Tetragonal Zr2Ti4CuAgN2 from first principles

Zr2Ti4CuAgN2 was derived from ZrTi2AgN (P4/mmm) by replacing 50% of the Ag by Cu in an ordered pattern.

Method
The geometry is from r2SCAN (500 eV cutoff) under symmetry constraints. Values from the hybrid HSE06 and PBEsol follow a separate relaxation.

Computing times, on virtual CPUs of a shared AMD EPYC server
Method | k-points | One run
r2SCAN | 7×7×7 | 48 s on 1 CPU
PBEsol | 7×7×7 | 23 s on 1 CPU
r2SCAN+D3(BJ)+SOC | 7×7×7 | 64 s on 2 CPUs
HSE06 | 7×7×7 | 43 s on 8 CPUs
PBEsol+DMFT (w2dynamics) | 8×8×8 | not given
One run is the wall time to compute the 10-atom cell from scratch, at fixed geometry with those k-points, plus any analysis of its bands, orbitals and charges, which differs between methods. DMFT's k-points and times are for primitive cells, which can have fewer atoms, and one run covers its bands and all the iterations of its loop.

A machine-learned potential finds that this structure, once disturbed, distorts and gains at least 11 meV per atom. HSE06 tends to make a metal's bands too wide and its moments too large, so a GGA is often nearer to measurement. The density of states is a broadened average over interpolated bands, and can be 20% or more from the value at the Fermi level itself.

Structure
The crystal is tetragonal (I4/mmm). Its primitive cell in extended XYZ format, in Å:
10
Lattice="0 0 -5.8227 -5.8227 0 0 2.9113 4.4259 2.9113" pbc="T T T"
N 0 2.213 0
N -2.911 2.213 -2.911
Ti 1.456 2.213 -1.456
Ti -1.456 2.213 1.456
Ti 1.456 2.213 1.456
Ti -1.456 2.213 -1.456
Zr 0 0 0
Zr -2.911 0 -2.911
Cu -2.911 0 0
Ag 0 0 -2.911

Stability
At 0 K, r2SCAN finds it unstable, with imaginary vibration at the zone centre (down to 90i cm⁻¹).

Properties
Formation energy (eV/atom): r2SCAN gives −0.847, HSE06 gives −0.799, PBEsol gives −0.860
Volume per atom (Å³): r2SCAN gives 15.01, HSE06 gives 14.88, PBEsol gives 14.67
Bulk modulus (GPa): HSE06 gives 175, PBEsol gives 173
Density of states within 0.4 eV of E_F (states/eV per atom): r2SCAN gives 0.72, HSE06 gives 0.49, PBEsol gives 0.78
Shear modulus (GPa): HSE06 gives 106, PBEsol gives 90

It has no band gap in r2SCAN, and the states at the Fermi level are mainly Ti d. It has none in HSE06 either. The machine-learned potential PET-MAD-S 1.6 disagrees on the shear modulus, giving 56 GPa. Dynamical mean-field theory (PBEsol+DMFT in w2dynamics; U = 4.6 eV and J = 0.57 eV on Ti d; a static U of 6 eV on N p) describes the paramagnet at 600 K. Such results depend on U and J, and some true Mott insulators stay metals. The paramagnet is a Fermi liquid. It has a mass enhancement of 1.3 and no large unscreened d moment.